Relaxed structures: PtSTe

In PtSTe, one Te atom in 8 was replaced by Cl, Sb or Bi. All runs used one cell of 24 atoms, in which the atoms and the lattice relaxed.

PtSTe (P-3m1), relaxed in r2SCAN+D3(BJ) (our DFT code):
{"group": "P-3m1", "cell": {"a": 3.818, "c": 9.922}, "sites": [["Pt", "1a", 0, 0, 0], ["Pt", "1b", 0, 0, 0.5], ["S", "2d", "1/3", "2/3", 0.1113], ["Te", "2d", "1/3", "2/3", 0.6479]]}

PtSTe (P-3m1), relaxed in PBE+D3(BJ) (VASP):
{"group": "P-3m1", "cell": {"a": 3.827, "c": 9.507}, "sites": [["Pt", "1a", 0, 0, 0], ["Pt", "1b", 0, 0, 0.5], ["S", "2d", "1/3", "2/3", 0.8843], ["Te", "2d", "1/3", "2/3", 0.3451]]}

PtSTe (P-3m1), relaxed in r2SCAN+D3(BJ)-ATM (our DFT code):
{"group": "P-3m1", "cell": {"a": 3.82, "c": 10.061}, "sites": [["Pt", "1a", 0, 0, 0], ["Pt", "1b", 0, 0, 0.5], ["S", "2d", "1/3", "2/3", 0.1099], ["Te", "2d", "1/3", "2/3", 0.646]]}

PtSTe (P-3m1), relaxed in rev-vdW-DF2 (CP2K):
{"group": "P-3m1", "cell": {"a": 3.848, "c": 10.131}, "sites": [["Pt", "1a", 0, 0, 0], ["Pt", "1b", 0, 0, 0.5], ["S", "2d", "1/3", "2/3", 0.1104], ["Te", "2d", "1/3", "2/3", 0.65]]}

Cl substituting for Te in PtSTe (P-3m1), 1 in 8, relaxed in r2SCAN+D3(BJ) (our DFT code):
{"group": "P3m1", "cell": {"a": 7.518, "c": 10.462}, "sites": [["Cl", "1a", 0, 0, 0.3628], ["Pt", "1c", "2/3", "1/3", 0.4996], ["Pt", "1c", "2/3", "1/3", 0.9971], ["Pt", "3d", 0.1668, 0.3336, 0.9999], ["Pt", "3d", 0.1686, 0.3372, 0.5024], ["S", "1a", 0, 0, 0.8929], ["S", "1b", "1/3", "2/3", 0.1074], ["S", "3d", 0.0022, 0.5011, 0.891], ["S", "3d", 0.3362, 0.1681, 0.1069], ["Te", "1b", "1/3", "2/3", 0.6354], ["Te", "3d", 0.0011, 0.5006, 0.3554], ["Te", "3d", 0.335, 0.1675, 0.646]]}

Cl substituting for Te in PtSTe (P-3m1), 1 in 8, relaxed in PBE+D3(BJ) (VASP) (doubtful: it relaxed to a cell whose proportions differ from the given one's by over 8%):
{"group": "P3m1", "cell": {"a": 7.584, "c": 9.684}, "sites": [["Cl", "1a", 0, 0, 0.3568], ["Pt", "1c", "2/3", "1/3", 0.5003], ["Pt", "1c", "2/3", "1/3", 0.9976], ["Pt", "3d", 0.1667, 0.3333, 0], ["Pt", "3d", 0.1677, 0.3354, 0.5016], ["S", "1a", 0, 0, 0.8845], ["S", "1b", "1/3", "2/3", 0.1161], ["S", "3d", 0.0015, 0.5008, 0.8836], ["S", "3d", 0.3363, 0.1682, 0.1138], ["Te", "1b", "1/3", "2/3", 0.6449], ["Te", "3d", 0.0005, 0.5003, 0.3449], ["Te", "3d", 0.334, 0.167, 0.656]]}

Cl substituting for Te in PtSTe (P-3m1), 1 in 8, relaxed in r2SCAN+D3(BJ)-ATM (our DFT code):
{"group": "P3m1", "cell": {"a": 7.506, "c": 10.755}, "sites": [["Cl", "1a", 0, 0, 0.3651], ["Pt", "1c", "2/3", "1/3", 0.4989], ["Pt", "1c", "2/3", "1/3", 0.9976], ["Pt", "3d", 0.1668, 0.3336, 0.0003], ["Pt", "3d", 0.1688, 0.3376, 0.5019], ["S", "1a", 0, 0, 0.8959], ["S", "1b", "1/3", "2/3", 0.1053], ["S", "3d", 0.0023, 0.5012, 0.894], ["S", "3d", 0.3361, 0.168, 0.1048], ["Te", "1b", "1/3", "2/3", 0.6322], ["Te", "3d", 0.0013, 0.5006, 0.3581], ["Te", "3d", 0.3352, 0.1676, 0.6426]]}

Cl substituting for Te in PtSTe (P-3m1), 1 in 8, relaxed in rev-vdW-DF2 (CP2K):
{"group": "P3m1", "cell": {"a": 7.609, "c": 10.371}, "sites": [["Cl", "1a", 0, 0, 0.3642], ["Pt", "1c", "2/3", "1/3", 0.4991], ["Pt", "1c", "2/3", "1/3", 0.9983], ["Pt", "3d", 0.1667, 0.3334, 0.0004], ["Pt", "3d", 0.1674, 0.3348, 0.5005], ["S", "1a", 0, 0, 0.8912], ["S", "1b", "1/3", "2/3", 0.1099], ["S", "3d", 0.0014, 0.5007, 0.8899], ["S", "3d", 0.3356, 0.1678, 0.1094], ["Te", "1b", "1/3", "2/3", 0.6386], ["Te", "3d", 0.0003, 0.5002, 0.3494], ["Te", "3d", 0.3347, 0.1674, 0.6501]]}

Sb substituting for Te in PtSTe (P-3m1), 1 in 8, relaxed in r2SCAN+D3(BJ) (our DFT code):
{"group": "P3m1", "cell": {"a": 7.61, "c": 9.926}, "sites": [["Pt", "1c", "2/3", "1/3", 0.0034], ["Pt", "1c", "2/3", "1/3", 0.4966], ["Pt", "3d", 0.1663, 0.3327, 0.0016], ["Pt", "3d", 0.1678, 0.3357, 0.4972], ["S", "1a", 0, 0, 0.8888], ["S", "1b", "1/3", "2/3", 0.1133], ["S", "3d", 0.001, 0.5005, 0.8901], ["S", "3d", 0.3284, 0.1642, 0.1147], ["Sb", "1a", 0, 0, 0.3483], ["Te", "1b", "1/3", "2/3", 0.6612], ["Te", "3d", 0.001, 0.5005, 0.3493], ["Te", "3d", 0.3311, 0.1655, 0.6431]]}

Sb substituting for Te in PtSTe (P-3m1), 1 in 8, relaxed in PBE+D3(BJ) (VASP):
{"group": "P3m1", "cell": {"a": 7.622, "c": 9.536}, "sites": [["Pt", "1c", "2/3", "1/3", 0.0019], ["Pt", "1c", "2/3", "1/3", 0.4984], ["Pt", "3d", 0.1663, 0.3326, 0.0003], ["Pt", "3d", 0.1679, 0.3358, 0.4991], ["S", "1a", 0, 0, 0.8823], ["S", "1b", "1/3", "2/3", 0.1167], ["S", "3d", 0.0011, 0.5005, 0.8844], ["S", "3d", 0.3279, 0.164, 0.1179], ["Sb", "1a", 0, 0, 0.3414], ["Te", "1b", "1/3", "2/3", 0.6675], ["Te", "3d", 0.0007, 0.5003, 0.3436], ["Te", "3d", 0.3317, 0.1659, 0.652]]}

Sb substituting for Te in PtSTe (P-3m1), 1 in 8, relaxed in r2SCAN+D3(BJ)-ATM (our DFT code):
{"group": "P3m1", "cell": {"a": 7.603, "c": 10.152}, "sites": [["Pt", "1c", "2/3", "1/3", 0.0053], ["Pt", "1c", "2/3", "1/3", 0.4949], ["Pt", "3d", 0.1664, 0.3328, 0.0033], ["Pt", "3d", 0.168, 0.3359, 0.4952], ["S", "1a", 0, 0, 0.893], ["S", "1b", "1/3", "2/3", 0.1127], ["S", "3d", 0.0005, 0.5002, 0.8941], ["S", "3d", 0.3289, 0.1644, 0.1141], ["Sb", "1a", 0, 0, 0.3496], ["Te", "1b", "1/3", "2/3", 0.6574], ["Te", "3d", 0.0008, 0.5004, 0.3502], ["Te", "3d", 0.3307, 0.1653, 0.6389]]}

Sb substituting for Te in PtSTe (P-3m1), 1 in 8, relaxed in rev-vdW-DF2 (CP2K):
{"group": "P3m1", "cell": {"a": 7.664, "c": 10.197}, "sites": [["Pt", "1c", "2/3", "1/3", 0.0023], ["Pt", "1c", "2/3", "1/3", 0.498], ["Pt", "3d", 0.1664, 0.3327, 0.0006], ["Pt", "3d", 0.1681, 0.3362, 0.4985], ["S", "1a", 0, 0, 0.8892], ["S", "1b", "1/3", "2/3", 0.111], ["S", "3d", 0.0005, 0.5003, 0.8908], ["S", "3d", 0.3294, 0.1647, 0.1117], ["Sb", "1a", 0, 0, 0.3482], ["Te", "1b", "1/3", "2/3", 0.6632], ["Te", "3d", 0.0005, 0.5002, 0.3482], ["Te", "3d", 0.3314, 0.1657, 0.6463]]}

Bi substituting for Te in PtSTe (P-3m1), 1 in 8, relaxed in r2SCAN+D3(BJ) (our DFT code):
{"group": "P3m1", "cell": {"a": 7.609, "c": 10.036}, "sites": [["Bi", "1a", 0, 0, 0.3411], ["Pt", "1c", "2/3", "1/3", 0.0011], ["Pt", "1c", "2/3", "1/3", 0.4996], ["Pt", "3d", 0.1664, 0.3328, 0.9987], ["Pt", "3d", 0.17, 0.3399, 0.5024], ["S", "1a", 0, 0, 0.8865], ["S", "1b", "1/3", "2/3", 0.1101], ["S", "3d", 0.0021, 0.5011, 0.8881], ["S", "3d", 0.3285, 0.1642, 0.11], ["Te", "1b", "1/3", "2/3", 0.6702], ["Te", "3d", 0.0015, 0.5008, 0.3538], ["Te", "3d", 0.3307, 0.1654, 0.644]]}

Bi substituting for Te in PtSTe (P-3m1), 1 in 8, relaxed in PBE+D3(BJ) (VASP):
{"group": "P3m1", "cell": {"a": 7.627, "c": 9.631}, "sites": [["Bi", "1a", 0, 0, 0.3346], ["Pt", "1c", "2/3", "1/3", 0.0005], ["Pt", "1c", "2/3", "1/3", 0.4996], ["Pt", "3d", 0.1664, 0.3328, 0.9987], ["Pt", "3d", 0.1704, 0.3409, 0.5033], ["S", "1a", 0, 0, 0.8815], ["S", "1b", "1/3", "2/3", 0.1151], ["S", "3d", 0.002, 0.501, 0.8836], ["S", "3d", 0.3294, 0.1647, 0.1139], ["Te", "1b", "1/3", "2/3", 0.6751], ["Te", "3d", 0.0013, 0.5006, 0.3466], ["Te", "3d", 0.3315, 0.1658, 0.6518]]}

Bi substituting for Te in PtSTe (P-3m1), 1 in 8, relaxed in r2SCAN+D3(BJ)-ATM (our DFT code):
{"group": "P3m1", "cell": {"a": 7.602, "c": 10.235}, "sites": [["Bi", "1a", 0, 0, 0.3434], ["Pt", "1c", "2/3", "1/3", 0.0013], ["Pt", "1c", "2/3", "1/3", 0.4999], ["Pt", "3d", 0.1664, 0.3329, 0.9987], ["Pt", "3d", 0.17, 0.34, 0.5022], ["S", "1a", 0, 0, 0.8887], ["S", "1b", "1/3", "2/3", 0.108], ["S", "3d", 0.0016, 0.5008, 0.89], ["S", "3d", 0.3286, 0.1643, 0.1082], ["Te", "1b", "1/3", "2/3", 0.6681], ["Te", "3d", 0.0013, 0.5007, 0.3559], ["Te", "3d", 0.3304, 0.1652, 0.6418]]}

Bi substituting for Te in PtSTe (P-3m1), 1 in 8, relaxed in rev-vdW-DF2 (CP2K):
{"group": "P3m1", "cell": {"a": 7.661, "c": 10.307}, "sites": [["Bi", "1a", 0, 0, 0.3406], ["Pt", "1c", "2/3", "1/3", 0.0008], ["Pt", "1c", "2/3", "1/3", 0.4999], ["Pt", "3d", 0.1664, 0.3329, 0.9987], ["Pt", "3d", 0.1704, 0.3408, 0.5027], ["S", "1a", 0, 0, 0.8879], ["S", "1b", "1/3", "2/3", 0.1087], ["S", "3d", 0.001, 0.5005, 0.8898], ["S", "3d", 0.3294, 0.1647, 0.1082], ["Te", "1b", "1/3", "2/3", 0.6698], ["Te", "3d", 0.0008, 0.5004, 0.3514], ["Te", "3d", 0.3311, 0.1656, 0.6465]]}
